Relaxed structures: BaCa

In BaCa, every Ba atom was replaced by Sr or La. Each began in the structure of BaCa, and the atoms and the lattice relaxed within its symmetry.

BaCa (R-3m), relaxed in LDA (VASP):
{"group": "R-3m", "cell": {"a": 3.965, "c": 19.826}, "sites": [["Ba", "3a", 0, 0, 0], ["Ca", "3b", 0, 0, 0.5]]}

BaCa (R-3m), relaxed in SOGGA11 (VASP):
{"group": "R-3m", "cell": {"a": 4.484, "c": 21.855}, "sites": [["Ba", "3a", 0, 0, 0], ["Ca", "3b", 0, 0, 0.5]]}

BaCa (R-3m), relaxed in r2SCAN+D3(BJ) (GPAW):
{"group": "R-3m", "cell": {"a": 4.153, "c": 20.762}, "sites": [["Ba", "3a", 0, 0, 0], ["Ca", "3b", 0, 0, 0.5]]}

SrCa (R-3m), relaxed in r2SCAN (our DFT code):
{"group": "R-3m", "cell": {"a": 4.134, "c": 20.153}, "sites": [["Ca", "3b", 0, 0, 0.5], ["Sr", "3a", 0, 0, 0]]}

SrCa (R-3m), relaxed in LDA (VASP):
{"group": "R-3m", "cell": {"a": 3.932, "c": 19.243}, "sites": [["Ca", "3b", 0, 0, 0.5], ["Sr", "3a", 0, 0, 0]]}

SrCa (R-3m), relaxed in SOGGA11 (VASP):
{"group": "R-3m", "cell": {"a": 4.363, "c": 21.185}, "sites": [["Ca", "3b", 0, 0, 0.5], ["Sr", "3a", 0, 0, 0]]}

SrCa (R-3m), relaxed in r2SCAN+D3(BJ) (GPAW):
{"group": "R-3m", "cell": {"a": 4.1, "c": 20.021}, "sites": [["Ca", "3b", 0, 0, 0.5], ["Sr", "3a", 0, 0, 0]]}

LaCa (R-3m), relaxed in r2SCAN (our DFT code):
{"group": "R-3m", "cell": {"a": 3.787, "c": 19.258}, "sites": [["Ca", "3b", 0, 0, 0.5], ["La", "3a", 0, 0, 0]]}

LaCa (R-3m), relaxed in PBEsol (our DFT code):
{"group": "R-3m", "cell": {"a": 3.68, "c": 18.761}, "sites": [["Ca", "3b", 0, 0, 0.5], ["La", "3a", 0, 0, 0]]}

LaCa (R-3m), relaxed in SOGGA11 (VASP):
{"group": "R-3m", "cell": {"a": 3.861, "c": 19.518}, "sites": [["Ca", "3b", 0, 0, 0.5], ["La", "3a", 0, 0, 0]]}

LaCa (R-3m), relaxed in r2SCAN+D3(BJ) (GPAW):
{"group": "R-3m", "cell": {"a": 3.752, "c": 19.183}, "sites": [["Ca", "3b", 0, 0, 0.5], ["La", "3a", 0, 0, 0]]}

SrCa (R-3m), held on the lattice of BaCa, relaxed in r2SCAN (our DFT code):
{"group": "R-3m", "cell": {"a": 4.186, "c": 20.924}, "sites": [["Ca", "3b", 0, 0, 0.5], ["Sr", "3a", 0, 0, 0]]}

SrCa (R-3m), held on the lattice of BaCa, relaxed in PBEsol (our DFT code):
{"group": "R-3m", "cell": {"a": 4.068, "c": 20.254}, "sites": [["Ca", "3b", 0, 0, 0.5], ["Sr", "3a", 0, 0, 0]]}

SrCa (R-3m), held on the lattice of BaCa, relaxed in SOGGA11 (VASP):
{"group": "R-3m", "cell": {"a": 4.484, "c": 21.856}, "sites": [["Ca", "3b", 0, 0, 0.5], ["Sr", "3a", 0, 0, 0]]}

SrCa (R-3m), held on the lattice of BaCa, relaxed in r2SCAN+D3(BJ) (GPAW):
{"group": "R-3m", "cell": {"a": 4.153, "c": 20.761}, "sites": [["Ca", "3b", 0, 0, 0.5], ["Sr", "3a", 0, 0, 0]]}
